Computed properties of Ag2ZnSnSTe3 (Cm)

The starting structure is a calculated one from the Open Quantum Materials Database.

Method
r2SCAN: meta-GGA DFT (our DFT code), gave the structure
HSE06: hybrid DFT (VASP), at the r2SCAN geometry
PBEsol: plane-wave DFT (our DFT code), relaxed for itself

Computing times, on virtual CPUs of a shared AMD EPYC server
Method | k-points | One run
r2SCAN (our DFT code) | 7×7×6 | 4.2 min on 1 CPU
PBEsol (our DFT code) | 7×7×6 | 3 min on 1 CPU
TASK (VASP) | 7×7×6 | not given
r2SCAN+SOC (our DFT code) | 7×7×6 | 2.9 min on 4 CPUs
HSE06 (VASP) | 6×6×6 | not given
HISS (our DFT code) | 7×7×6 | 81 s on 12 CPUs
One run is the wall time to compute the 8-atom cell from scratch, at fixed geometry with those k-points, plus any analysis of its bands, orbitals and charges, which differs between methods. HSE06 (VASP) takes its exact exchange from every second k-point along each axis.

Spin-orbit coupling is left out of the properties listed below, though the crystal holds Te. The formation energy's elemental references include the S8 molecule.

Properties
Band gap (eV): r2SCAN gives 0.04, HSE06 gives 0.42, PBEsol gives 0.00
Formation energy (eV/atom): r2SCAN gives −0.298, PBEsol gives −0.193
Volume per atom (Å³): r2SCAN gives 29.60, PBEsol gives 28.67
Highest TO phonon at Γ (cm⁻¹): r2SCAN gives 286, PBEsol gives 279

The r2SCAN gap is so narrow that the bands may be crossed or inverted. The hybrid HISS in our DFT code disagrees on the band gap, giving 0.86 eV.

Stability
At 0 K, r2SCAN finds no imaginary vibration at the zone centre.

Structure
The crystal is monoclinic (Cm). Its primitive cell in POSCAR format:
Ag2ZnSnSTe3
1.0
4.2387 -4.3538 -0.0025
4.2387 4.3538 -0.0025
-4.208 0 6.4174
S Zn Ag Sn Te
1 1 2 1 3
Direct
0.1301 0.1301 0.2533
0.4641 0.4641 0.4619
0.7775 0.223 0.0008
0.223 0.7775 0.0008
0.9982 0.9982 0.4737
0.6029 0.6029 0.2181
0.8483 0.3708 0.7213
0.3708 0.8483 0.7213

Zn has 1 S at 2.37 and 3 Te at 2.67 to 2.70 Å; Ag has 1 S at 2.53 and 3 Te at 2.78 to 2.79 Å; Sn has 1 S at 2.49 and 3 Te at 2.78 to 2.80 Å.